Relaxed structures: Cs5Nb2S4Cl9

In Cs5Nb2S4Cl9, one Cl atom in 18 (site 2 of 3) was replaced by Br, Te or I. All runs used one cell of 40 atoms, in which the atoms and the lattice relaxed.

Cs5Nb2S4Cl9 (Immm), relaxed in HSE06:
{"group": "Immm", "cell": {"a": 7.436, "b": 10.51, "c": 16.533}, "sites": [["Cl", "2b", 0, 0.5, 0.5], ["Cl", "8l", 0, 0.2588, 0.1274], ["Cl", "8m", 0.2321, 0.5, 0.1994], ["Cs", "2a", 0, 0, 0], ["Cs", "8l", 0, 0.2767, 0.3353], ["Nb", "4j", 0, 0.5, 0.0872], ["S", "8n", 0.2367, 0.4049, 0]]}

Cs5Nb2S4Cl9 (Immm), relaxed in PBEsol:
{"group": "Immm", "cell": {"a": 7.209, "b": 10.312, "c": 16.209}, "sites": [["Cl", "2b", 0, 0.5, 0.5], ["Cl", "8l", 0, 0.2559, 0.1287], ["Cl", "8m", 0.237, 0.5, 0.203], ["Cs", "2a", 0, 0, 0], ["Cs", "8l", 0, 0.2774, 0.3364], ["Nb", "4j", 0, 0.5, 0.0894], ["S", "8n", 0.2438, 0.4025, 0]]}

Cs5Nb2S4Cl9 (Immm), relaxed in r2SCAN:
{"group": "Immm", "cell": {"a": 7.307, "b": 10.477, "c": 16.448}, "sites": [["Cl", "2b", 0, 0.5, 0.5], ["Cl", "8l", 0, 0.2564, 0.1284], ["Cl", "8m", 0.2365, 0.5, 0.2017], ["Cs", "2a", 0, 0, 0], ["Cs", "8l", 0, 0.2782, 0.3362], ["Nb", "4j", 0, 0.5, 0.0885], ["S", "8n", 0.2426, 0.4042, 0]]}

Br substituting for Cl (site 2 of 3) in Cs5Nb2S4Cl9 (Immm), 1 in 18, relaxed in HSE06:
40
Lattice="-3.7167 5.2863 8.2861 3.718 -5.2696 8.276 7.437 10.5576 0.0112" pbc="T T T"
Br -0.002 2.61 2.127
Cs 3.744 2.352 2.735
Cs 3.731 8.205 2.738
Cl 1.72 5.299 3.313
Cl 5.715 5.28 3.299
Cl 1.991 0.023 5
Cl 5.449 10.539 4.991
Cs 0.003 2.931 5.624
Cs 7.446 7.645 5.553
Cl 3.721 13.069 6.148
Cl 3.716 -2.503 6.196
Cl 3.721 2.571 6.167
Cl 3.721 8.009 6.185
Nb 3.721 10.544 6.842
Nb 3.717 0.039 6.851
S 1.964 -0.946 8.309
S 5.47 -0.947 8.309
S 1.956 1.053 8.283
S 5.48 1.052 8.28
Cl 0.013 5.282 8.293
Cs 3.725 5.289 8.284
Cl 7.425 5.27 8.261
S 1.96 9.557 8.291
S 5.481 9.555 8.288
S 1.963 11.553 8.282
S 5.478 11.554 8.283
Nb 3.717 0.068 9.735
Nb 3.721 10.559 9.729
Cl 3.717 2.584 10.414
Cl 3.721 8.022 10.396
Cl 3.725 13.101 10.384
Cs -0.01 2.949 11.032
Cs 7.41 7.622 11
Cl 1.993 0.028 11.589
Cl 5.449 10.565 11.585
Cl 1.729 5.306 13.281
Cl 5.708 5.267 13.263
Cs 3.718 8.21 13.832
Cs 3.711 2.375 13.854
Cs 7.431 10.502 16.45

Br substituting for Cl (site 2 of 3) in Cs5Nb2S4Cl9 (Immm), 1 in 18, relaxed in PBEsol:
40
Lattice="-3.6102 5.1902 8.1325 3.6121 -5.1671 8.1186 7.2227 10.3576 0.0156" pbc="T T T"
Br -0.002 2.538 2.098
Cs 3.639 2.307 2.669
Cs 3.622 8.052 2.673
Cl 1.703 5.198 3.31
Cl 5.52 5.181 3.293
Cl 5.325 10.347 4.846
Cl 1.902 0.026 4.852
Cs 0.002 2.88 5.533
Cs 7.232 7.5 5.468
Cl 3.615 2.554 6.031
Cl 3.607 -2.482 6.065
Cl 3.614 7.833 6.051
Nb 3.611 0.04 6.691
Nb 3.614 10.349 6.683
S 1.851 1.064 8.126
S 5.373 1.061 8.122
Cl 0.009 5.185 8.143
Cs 3.618 5.19 8.13
Cl 7.215 5.173 8.11
S 1.855 9.354 8.137
S 5.373 9.353 8.135
S 1.858 11.366 8.13
S 5.37 11.364 8.133
S 5.362 -0.952 8.159
S 1.858 -0.949 8.158
Nb 3.611 0.075 9.587
Nb 3.614 10.362 9.582
Cl 3.611 2.57 10.245
Cl 3.613 7.843 10.222
Cl 3.617 12.885 10.213
Cs -0.009 2.897 10.812
Cs 7.194 7.481 10.78
Cl 1.904 0.03 11.428
Cl 5.322 10.366 11.426
Cl 1.71 5.207 12.981
Cl 5.513 5.174 12.962
Cs 3.604 2.333 13.613
Cs 3.611 8.06 13.591
Cl 7.224 7.685 14.133
Cs 7.217 10.305 16.145

Br substituting for Cl (site 2 of 3) in Cs5Nb2S4Cl9 (Immm), 1 in 18, relaxed in r2SCAN:
40
Lattice="-3.6575 5.2721 8.2483 3.6597 -5.2502 8.2354 7.3182 10.523 0.0149" pbc="T T T"
Br -0.001 2.574 2.124
Cs 3.691 2.334 2.711
Cs 3.671 8.191 2.716
Cl 1.722 5.277 3.337
Cl 5.595 5.265 3.321
Cl 1.932 0.028 4.944
Cl 5.391 10.509 4.935
Cs 7.329 7.61 5.543
Cs 0.001 2.937 5.607
Cl 3.663 2.59 6.122
Cl 3.662 7.964 6.145
Cl 3.657 -2.516 6.156
Nb 3.659 0.042 6.801
Nb 3.662 10.515 6.79
S 1.883 1.061 8.247
S 5.437 1.059 8.243
Cs 3.665 5.272 8.248
Cl 7.311 5.253 8.225
S 1.889 11.528 8.245
S 5.433 11.528 8.247
S 1.889 -0.945 8.272
S 5.428 -0.947 8.274
Cl 0.01 5.268 8.261
S 1.887 9.522 8.254
S 5.436 9.521 8.251
Nb 3.659 0.075 9.712
Nb 3.661 10.529 9.706
Cl 3.658 2.604 10.389
Cl 3.662 7.975 10.362
Cl 3.665 13.088 10.353
Cs 7.286 7.587 10.933
Cs -0.009 2.953 10.971
Cl 1.932 0.024 11.572
Cl 5.391 10.532 11.568
Cl 1.732 5.291 13.187
Cl 5.587 5.252 13.167
Cs 3.65 2.357 13.806
Cs 3.661 8.198 13.781
Cl 7.318 7.8 14.334
Cs 7.314 10.466 16.364

I substituting for Cl (site 2 of 3) in Cs5Nb2S4Cl9 (Immm), 1 in 18, relaxed in HSE06:
40
Lattice="-3.7217 5.3321 8.3244 3.7361 -5.2805 8.2979 7.461 10.6148 0.0392" pbc="T T T"
I -0.001 2.474 2.166
Cs 3.83 2.37 2.771
Cs 3.754 8.251 2.769
Cl 5.748 5.322 3.309
Cl 1.722 5.353 3.346
Cl 5.465 10.567 5.037
Cl 2.005 0.064 5.058
Cs 7.483 7.713 5.572
Cs 0.021 2.971 5.763
Cl 3.734 13.093 6.144
Cl 3.74 2.623 6.196
Cl 3.739 8.052 6.236
Cl 3.733 -2.455 6.251
Nb 3.734 0.093 6.901
Nb 3.738 10.586 6.881
S 1.98 1.126 8.331
S 5.497 1.12 8.32
Cs 3.751 5.333 8.329
Cl 7.441 5.298 8.267
S 1.977 9.62 8.344
S 5.5 9.612 8.334
S 1.985 11.616 8.319
S 5.496 11.608 8.318
S 1.987 -0.874 8.379
S 5.483 -0.88 8.376
Cl 0.045 5.331 8.35
Nb 3.739 0.146 9.792
Nb 3.742 10.629 9.772
Cl 3.748 13.179 10.405
Cl 3.735 2.648 10.485
Cl 3.743 8.088 10.455
Cs 7.363 7.656 11.037
Cs -0.012 3.008 11.103
Cl 2.013 0.075 11.647
Cl 5.472 10.644 11.631
Cl 5.734 5.289 13.328
Cl 1.746 5.382 13.369
Cs 3.724 2.428 13.932
Cs 3.732 8.273 13.896
Cs 7.447 10.511 16.346

I substituting for Cl (site 2 of 3) in Cs5Nb2S4Cl9 (Immm), 1 in 18, relaxed in PBEsol:
40
Lattice="-3.6153 5.239 8.1704 3.6305 -5.1709 8.1337 7.2514 10.4138 0.0503" pbc="T T T"
I 0.001 2.408 2.127
Cs 3.728 2.326 2.704
Cs 3.648 8.099 2.707
Cl 5.556 5.222 3.305
Cl 1.707 5.254 3.348
Cl 1.918 0.07 4.91
Cl 5.349 10.391 4.893
Cs 7.273 7.571 5.491
Cs 0.019 2.92 5.666
Cl 3.62 -2.429 6.119
Cl 3.638 2.606 6.057
Cl 3.636 7.883 6.104
Nb 3.63 0.095 6.743
Nb 3.635 10.398 6.725
Cl 7.238 5.207 8.119
S 1.881 -0.878 8.23
S 5.379 -0.881 8.23
S 1.873 1.138 8.169
S 5.395 1.135 8.158
Cl 0.033 5.24 8.204
Cs 3.646 5.237 8.172
S 1.875 9.418 8.189
S 5.396 9.416 8.181
S 1.882 11.43 8.169
S 5.39 11.428 8.173
Nb 3.633 0.16 9.641
Nb 3.638 10.435 9.627
Cl 3.646 12.969 10.237
Cl 3.632 2.64 10.318
Cl 3.635 7.915 10.276
Cs 7.152 7.526 10.814
Cs -0.008 2.958 10.882
Cl 1.923 0.079 11.484
Cl 5.347 10.451 11.473
Cl 5.542 5.206 13.024
Cl 1.727 5.287 13.071
Cs 3.618 2.393 13.688
Cs 3.629 8.13 13.652
Cl 7.263 7.707 14.142
Cs 7.24 10.319 16.043

I substituting for Cl (site 2 of 3) in Cs5Nb2S4Cl9 (Immm), 1 in 18, relaxed in r2SCAN:
40
Lattice="-3.6595 5.32 8.2843 3.678 -5.2534 8.2502 7.3429 10.5771 0.0507" pbc="T T T"
I 0.002 2.417 2.151
Cs 3.783 2.356 2.749
Cs 3.698 8.235 2.75
Cl 5.631 5.31 3.333
Cl 1.726 5.33 3.379
Cl 1.946 0.077 5.006
Cl 5.413 10.543 4.981
Cs 7.37 7.683 5.563
Cs 0.018 2.983 5.736
Cl 3.67 -2.459 6.21
Cl 3.685 2.645 6.154
Cl 3.68 8.007 6.201
Nb 3.681 10.558 6.831
Nb 3.677 0.1 6.856
Cl 7.333 5.285 8.231
S 1.912 -0.87 8.341
S 5.444 -0.875 8.343
S 1.906 1.139 8.294
S 5.457 1.135 8.284
Cl 0.035 5.325 8.324
Cs 3.692 5.317 8.297
S 1.906 9.588 8.307
S 5.458 9.583 8.296
S 1.914 11.594 8.282
S 5.452 11.589 8.282
Nb 3.686 10.603 9.746
Nb 3.68 0.154 9.767
Cl 3.684 8.046 10.416
Cl 3.694 13.173 10.371
Cl 3.679 2.667 10.467
Cs -0.01 3.017 11.039
Cs 7.236 7.626 10.961
Cl 1.95 0.073 11.633
Cl 5.417 10.617 11.613
Cl 5.613 5.279 13.226
Cl 1.753 5.374 13.278
Cs 3.682 8.265 13.84
Cs 3.663 2.419 13.886
Cl 7.355 7.812 14.336
Cs 7.337 10.475 16.235
